Relaxed structures: MgHg2Te3

In MgHg2Te3, one Te atom in 18 (site 3 of 6) was replaced by P, Se or Bi. All runs used one cell of 36 atoms, in which the atoms and the lattice relaxed.

MgHg2Te3 (P3m1), relaxed in SG4 (VASP):
{"group": "P3m1", "cell": {"a": 4.598, "c": 22.371}, "sites": [["Hg", "1a", 0, 0, 0.5001], ["Hg", "1a", 0, 0, 0.9998], ["Hg", "1b", "1/3", "2/3", 0.1686], ["Hg", "1c", "2/3", "1/3", 0.8314], ["Mg", "1b", "1/3", "2/3", 0.6644], ["Mg", "1c", "2/3", "1/3", 0.3334], ["Te", "1a", 0, 0, 0.1257], ["Te", "1a", 0, 0, 0.6266], ["Te", "1b", "1/3", "2/3", 0.2951], ["Te", "1b", "1/3", "2/3", 0.7895], ["Te", "1c", "2/3", "1/3", 0.4581], ["Te", "1c", "2/3", "1/3", 0.9574]]}

MgHg2Te3 (P3m1), relaxed in r2SCAN+D3(BJ) (our DFT code):
{"group": "P3m1", "cell": {"a": 4.603, "c": 22.403}, "sites": [["Hg", "1a", 0, 0, 0.5005], ["Hg", "1a", 0, 0, 0.9998], ["Hg", "1b", "1/3", "2/3", 0.1688], ["Hg", "1c", "2/3", "1/3", 0.8315], ["Mg", "1b", "1/3", "2/3", 0.6641], ["Mg", "1c", "2/3", "1/3", 0.3329], ["Te", "1a", 0, 0, 0.126], ["Te", "1a", 0, 0, 0.6271], ["Te", "1b", "1/3", "2/3", 0.2958], ["Te", "1b", "1/3", "2/3", 0.7887], ["Te", "1c", "2/3", "1/3", 0.4574], ["Te", "1c", "2/3", "1/3", 0.9574]]}

P substituting for Te (site 3 of 6) in MgHg2Te3 (P3m1), 1 in 18, relaxed in r2SCAN (our DFT code):
{"group": "P31m", "cell": {"a": 7.952, "c": 22.475}, "sites": [["Hg", "1a", 0, 0, 0.1708], ["Hg", "2b", "1/3", "2/3", 0.1694], ["Hg", "3c", 0, 0.3329, 0.8265], ["Hg", "3c", 0, 0.6675, 0.9982], ["Hg", "3c", 0, 0.7088, 0.5071], ["Mg", "1a", 0, 0, 0.6589], ["Mg", "2b", "1/3", "2/3", 0.661], ["Mg", "3c", 0, 0.3335, 0.3402], ["P", "1a", 0, 0, 0.5467], ["Te", "1a", 0, 0, 0.0437], ["Te", "2b", "1/3", "2/3", 0.0429], ["Te", "2b", "1/3", "2/3", 0.5373], ["Te", "3c", 0, 0.3328, 0.7013], ["Te", "3c", 0, 0.3342, 0.2132], ["Te", "3c", 0, 0.6665, 0.8727], ["Te", "3c", 0, 0.6676, 0.377]]}

P substituting for Te (site 3 of 6) in MgHg2Te3 (P3m1), 1 in 18, relaxed in PBEsol (our DFT code):
{"group": "P31m", "cell": {"a": 7.889, "c": 22.307}, "sites": [["Hg", "1a", 0, 0, 0.1701], ["Hg", "2b", "1/3", "2/3", 0.1691], ["Hg", "3c", 0, 0.3329, 0.8274], ["Hg", "3c", 0, 0.6672, 0.9985], ["Hg", "3c", 0, 0.7065, 0.507], ["Mg", "1a", 0, 0, 0.6584], ["Mg", "2b", "1/3", "2/3", 0.6613], ["Mg", "3c", 0, 0.3332, 0.3395], ["P", "1a", 0, 0, 0.5457], ["Te", "1a", 0, 0, 0.0435], ["Te", "2b", "1/3", "2/3", 0.0429], ["Te", "2b", "1/3", "2/3", 0.5368], ["Te", "3c", 0, 0.3324, 0.7021], ["Te", "3c", 0, 0.3341, 0.2124], ["Te", "3c", 0, 0.6664, 0.873], ["Te", "3c", 0, 0.6674, 0.3776]]}

P substituting for Te (site 3 of 6) in MgHg2Te3 (P3m1), 1 in 18, relaxed in r2SCAN+D3(BJ) (our DFT code):
{"group": "P31m", "cell": {"a": 7.904, "c": 22.325}, "sites": [["Hg", "1a", 0, 0, 0.1711], ["Hg", "2b", "1/3", "2/3", 0.1694], ["Hg", "3c", 0, 0.3332, 0.8264], ["Hg", "3c", 0, 0.6677, 0.9983], ["Hg", "3c", 0, 0.7086, 0.507], ["Mg", "1a", 0, 0, 0.6591], ["Mg", "2b", "1/3", "2/3", 0.6608], ["Mg", "3c", 0, 0.3334, 0.3403], ["P", "1a", 0, 0, 0.5469], ["Te", "1a", 0, 0, 0.044], ["Te", "2b", "1/3", "2/3", 0.043], ["Te", "2b", "1/3", "2/3", 0.5369], ["Te", "3c", 0, 0.333, 0.7011], ["Te", "3c", 0, 0.3344, 0.2135], ["Te", "3c", 0, 0.6667, 0.8727], ["Te", "3c", 0, 0.6676, 0.377]]}

Se substituting for Te (site 3 of 6) in MgHg2Te3 (P3m1), 1 in 18, relaxed in r2SCAN (our DFT code):
{"group": "P31m", "cell": {"a": 7.994, "c": 22.463}, "sites": [["Hg", "1a", 0, 0, 0.1693], ["Hg", "2b", "1/3", "2/3", 0.1687], ["Hg", "3c", 0, 0.3282, 0.8293], ["Hg", "3c", 0, 0.667, 0.9994], ["Hg", "3c", 0, 0.6773, 0.5026], ["Mg", "1a", 0, 0, 0.6574], ["Mg", "2b", "1/3", "2/3", 0.6675], ["Mg", "3c", 0, 0.3346, 0.3374], ["Se", "1a", 0, 0, 0.542], ["Te", "1a", 0, 0, 0.0428], ["Te", "2b", "1/3", "2/3", 0.0426], ["Te", "2b", "1/3", "2/3", 0.543], ["Te", "3c", 0, 0.3289, 0.7022], ["Te", "3c", 0, 0.3338, 0.2124], ["Te", "3c", 0, 0.6637, 0.8729], ["Te", "3c", 0, 0.6688, 0.3754]]}

Se substituting for Te (site 3 of 6) in MgHg2Te3 (P3m1), 1 in 18, relaxed in PBEsol (our DFT code):
{"group": "P31m", "cell": {"a": 7.938, "c": 22.286}, "sites": [["Hg", "1a", 0, 0, 0.1691], ["Hg", "2b", "1/3", "2/3", 0.1686], ["Hg", "3c", 0, 0.3295, 0.8296], ["Hg", "3c", 0, 0.6668, 0.9994], ["Hg", "3c", 0, 0.6774, 0.5031], ["Mg", "1a", 0, 0, 0.6568], ["Mg", "2b", "1/3", "2/3", 0.6673], ["Mg", "3c", 0, 0.3348, 0.3374], ["Se", "1a", 0, 0, 0.5408], ["Te", "1a", 0, 0, 0.0426], ["Te", "2b", "1/3", "2/3", 0.0425], ["Te", "2b", "1/3", "2/3", 0.5424], ["Te", "3c", 0, 0.3284, 0.703], ["Te", "3c", 0, 0.3338, 0.2115], ["Te", "3c", 0, 0.6642, 0.8732], ["Te", "3c", 0, 0.6689, 0.3759]]}

Se substituting for Te (site 3 of 6) in MgHg2Te3 (P3m1), 1 in 18, relaxed in SG4 (VASP):
{"group": "P31m", "cell": {"a": 7.937, "c": 22.281}, "sites": [["Hg", "1a", 0, 0, 0.1693], ["Hg", "2b", "1/3", "2/3", 0.1688], ["Hg", "3c", 0, 0.3292, 0.8294], ["Hg", "3c", 0, 0.6668, 0.9994], ["Hg", "3c", 0, 0.6771, 0.5032], ["Mg", "1a", 0, 0, 0.6565], ["Mg", "2b", "1/3", "2/3", 0.6672], ["Mg", "3c", 0, 0.3347, 0.3374], ["Se", "1a", 0, 0, 0.5408], ["Te", "1a", 0, 0, 0.0428], ["Te", "2b", "1/3", "2/3", 0.0426], ["Te", "2b", "1/3", "2/3", 0.5425], ["Te", "3c", 0, 0.3283, 0.7028], ["Te", "3c", 0, 0.3338, 0.2117], ["Te", "3c", 0, 0.664, 0.8731], ["Te", "3c", 0, 0.6688, 0.3759]]}

Se substituting for Te (site 3 of 6) in MgHg2Te3 (P3m1), 1 in 18, relaxed in r2SCAN+D3(BJ) (our DFT code):
{"group": "P31m", "cell": {"a": 7.945, "c": 22.316}, "sites": [["Hg", "1a", 0, 0, 0.1694], ["Hg", "2b", "1/3", "2/3", 0.1687], ["Hg", "3c", 0, 0.3278, 0.8292], ["Hg", "3c", 0, 0.667, 0.9994], ["Hg", "3c", 0, 0.6772, 0.5025], ["Mg", "1a", 0, 0, 0.6573], ["Mg", "2b", "1/3", "2/3", 0.6677], ["Mg", "3c", 0, 0.3347, 0.3375], ["Se", "1a", 0, 0, 0.5419], ["Te", "1a", 0, 0, 0.0429], ["Te", "2b", "1/3", "2/3", 0.0426], ["Te", "2b", "1/3", "2/3", 0.5431], ["Te", "3c", 0, 0.3286, 0.702], ["Te", "3c", 0, 0.3339, 0.2125], ["Te", "3c", 0, 0.6633, 0.8729], ["Te", "3c", 0, 0.6688, 0.3753]]}

Bi substituting for Te (site 3 of 6) in MgHg2Te3 (P3m1), 1 in 18, spin-polarized, relaxed in r2SCAN (our DFT code):
{"group": "P31m", "cell": {"a": 8.015, "c": 22.664}, "sites": [["Bi", "1a", 0, 0, 0.5518], ["Hg", "1a", 0, 0, 0.1687], ["Hg", "2b", "1/3", "2/3", 0.168], ["Hg", "3c", 0, 0.3407, 0.8319], ["Hg", "3c", 0, 0.6672, 0.0004], ["Hg", "3c", 0, 0.6826, 0.4984], ["Mg", "1a", 0, 0, 0.6794], ["Mg", "2b", "1/3", "2/3", 0.6632], ["Mg", "3c", 0, 0.3322, 0.3348], ["Te", "1a", 0, 0, 0.043], ["Te", "2b", "1/3", "2/3", 0.0423], ["Te", "2b", "1/3", "2/3", 0.5389], ["Te", "3c", 0, 0.3337, 0.2103], ["Te", "3c", 0, 0.3395, 0.7057], ["Te", "3c", 0, 0.6655, 0.3714], ["Te", "3c", 0, 0.6713, 0.8747]]}

Bi substituting for Te (site 3 of 6) in MgHg2Te3 (P3m1), 1 in 18, spin-polarized, relaxed in PBEsol (our DFT code):
{"group": "P31m", "cell": {"a": 7.964, "c": 22.436}, "sites": [["Bi", "1a", 0, 0, 0.5509], ["Hg", "1a", 0, 0, 0.1687], ["Hg", "2b", "1/3", "2/3", 0.1679], ["Hg", "3c", 0, 0.3391, 0.8323], ["Hg", "3c", 0, 0.6672, 0.0005], ["Hg", "3c", 0, 0.6799, 0.4991], ["Mg", "1a", 0, 0, 0.6793], ["Mg", "2b", "1/3", "2/3", 0.6627], ["Mg", "3c", 0, 0.3321, 0.3349], ["Te", "1a", 0, 0, 0.0428], ["Te", "2b", "1/3", "2/3", 0.0421], ["Te", "2b", "1/3", "2/3", 0.5378], ["Te", "3c", 0, 0.3337, 0.2094], ["Te", "3c", 0, 0.3399, 0.7061], ["Te", "3c", 0, 0.6655, 0.3718], ["Te", "3c", 0, 0.6707, 0.8749]]}

Bi substituting for Te (site 3 of 6) in MgHg2Te3 (P3m1), 1 in 18, spin-polarized, relaxed in r2SCAN+D3(BJ) (our DFT code):
{"group": "P31m", "cell": {"a": 7.965, "c": 22.506}, "sites": [["Bi", "1a", 0, 0, 0.5527], ["Hg", "1a", 0, 0, 0.169], ["Hg", "2b", "1/3", "2/3", 0.168], ["Hg", "3c", 0, 0.3415, 0.8317], ["Hg", "3c", 0, 0.6674, 0.0003], ["Hg", "3c", 0, 0.6833, 0.4984], ["Mg", "1a", 0, 0, 0.6802], ["Mg", "2b", "1/3", "2/3", 0.6627], ["Mg", "3c", 0, 0.3321, 0.335], ["Te", "1a", 0, 0, 0.0432], ["Te", "2b", "1/3", "2/3", 0.0423], ["Te", "2b", "1/3", "2/3", 0.5385], ["Te", "3c", 0, 0.3338, 0.2105], ["Te", "3c", 0, 0.3401, 0.7054], ["Te", "3c", 0, 0.6655, 0.3713], ["Te", "3c", 0, 0.672, 0.8746]]}
